Relaxed structures: Ga16As15S

A second S atom was put on As sites at different distances from the first, in S-doped GaAs. All runs used one cell of 32 atoms, in which the atoms and the lattice relaxed.

Ga16As15S (I-43m), relaxed in PBEsol (GPAW):
{"group": "I-43m", "cell": {"a": 11.399}, "sites": [["As", "6b", 0, 0, 0.5], ["As", "24g", 0.0013, 0.2493, 0.2493], ["Ga", "8c", 0.1255, 0.1255, 0.8745], ["Ga", "24g", 0.1243, 0.3746, 0.6254], ["S", "2a", 0, 0, 0]]}

Ga8As7S (Cm), close pair, relaxed in PBEsol (GPAW):
{"group": "Cm", "cell": {"a": 11.213, "b": 15.934, "c": 9.953, "beta": 124.28}, "sites": [["As", "2a", 0.0057, 0.5, 0.5109], ["As", "2a", 0.2448, 0.5, 0.9892], ["As", "4b", 0.0074, 0.2503, 0.5032], ["As", "4b", 0.1243, 0.3746, 0.2443], ["As", "4b", 0.13, 0.1253, 0.2557], ["As", "4b", 0.2542, 0.2503, 0.9968], ["As", "4b", 0.3664, 0.116, 0.75], ["As", "4b", 0.3878, 0.3788, 0.75], ["Ga", "2a", 0.0129, 0.5, 0.2722], ["Ga", "2a", 0.1964, 0, 0.75], ["Ga", "2a", 0.2534, 0.5, 0.75], ["Ga", "2a", 0.4907, 0.5, 0.2281], ["Ga", "4b", 0.1167, 0.3742, 0.9889], ["Ga", "4b", 0.1322, 0.1252, 0.0092], ["Ga", "4b", 0.2613, 0.2496, 0.75], ["Ga", "4b", 0.373, 0.3748, 0.4907], ["Ga", "4b", 0.3777, 0.1258, 0.511], ["Ga", "4b", 0.4988, 0.25, 0.25], ["S", "2a", 0.2687, 0, 0.0507], ["S", "2a", 0.4681, 0.5, 0.4492]]}

Ga8As7S (P-4m2), far pair, relaxed in PBEsol (GPAW):
{"group": "P-4m2", "cell": {"a": 8.073, "c": 5.685}, "sites": [["As", "1b", 0.5, 0.5, 0], ["As", "2g", 0, 0.5, 0.9955], ["As", "4i", 0.2483, 0.2483, 0.5], ["Ga", "4j", 0, 0.2516, 0.2479], ["Ga", "4k", 0.2504, 0.5, 0.7478], ["S", "1a", 0, 0, 0]]}
